HfNb2C2 (Immm)

This crystal was derived from ZrNb2C2 (Immm) by replacing Zr by Hf.

Structure relaxed by r2SCAN in a DFT program. Relaxed separately: PBEsol.

Computing times, on virtual CPUs of a shared AMD EPYC server
Method | k-points | One run
r2SCAN | 13×13×13 | 88 s on 1 CPU
PBEsol | 13×13×13 | 56 s on 1 CPU
r2SCAN+SOC | 13×13×13 | 92 s on 2 CPUs
HSE06 | 11×11×11 | 40 s on 8 CPUs
HISS+SOC | 11×11×11 | 2.8 min on 16 CPUs
One run is the wall time to compute the 5-atom cell from scratch, at fixed geometry with those k-points, plus any analysis of its bands, orbitals and charges, which differs between methods.

The formation energy's elemental references include diamond-cubic C. The plasma energy is the unscreened one, from the bands' slopes on the Fermi surface, which was sampled on a fine grid of its own, and not on the k-mesh. It is not the plasmon's energy, which is shifted by transitions between bands. Among metals that have been measured, Drude fits to optical data mostly come within 10% of such values for simple and noble metals. They are up to about 40% lower for transition metals and their compounds, and lower still for strongly correlated ones. The mean over directions is a root mean square. Spin-orbit coupling can matter with Hf: in tests on metals with 5d elements, it lowered the plasma energy by 5% typically and 17% at most. The resistivity is only the part that phonons cause in a perfect, ordered crystal, by the Boltzmann equation with harmonic phonons and no thermal expansion. In tests, half of 74 compounds measured 1.1 to 2 times r2SCAN's value, or 1.2 to 2.1 times PBEsol's, in part from their defects. A quarter measured more, carbides often several times as much, and a few about a third less than was computed. Spin-orbit coupling is left out, and can matter with Hf: in tests with Ta, W, Re, Ir and Pt, leaving it out put the resistivity 4 to 36% low. The mean over directions is the inverse of the mean conductivity, and is near a polycrystal's value.

Method | Formation energy (eV/atom) | Volume per atom (Å³) | Resistivity from phonons at 300 K (mean over directions), in μΩ cm | Drude plasma energy (mean over directions), in eV
r2SCAN | −0.790 | 13.89 | 17.2 | 4.14
PBEsol | −0.724 | 13.60 | 15.8 | 4.06

It has no band gap in r2SCAN, and the states at the Fermi level are mainly Nb d. It has none in HSE06 or HISS+SOC either.

At 0 K, r2SCAN finds no imaginary vibration in a supercell of 320 atoms.

The crystal is orthorhombic (Immm). Its primitive cell in POSCAR format:
HfNb2C2
1.0
-3.2232 0 0
0 4.3666 0
1.6116 -2.1833 -4.9351
C Hf Nb
2 1 2
Direct
0.3346 0.8346 0.6692
0.6654 0.1654 0.3308
0 0 0
0.6852 0.6852 0.3704
0.3148 0.3148 0.6296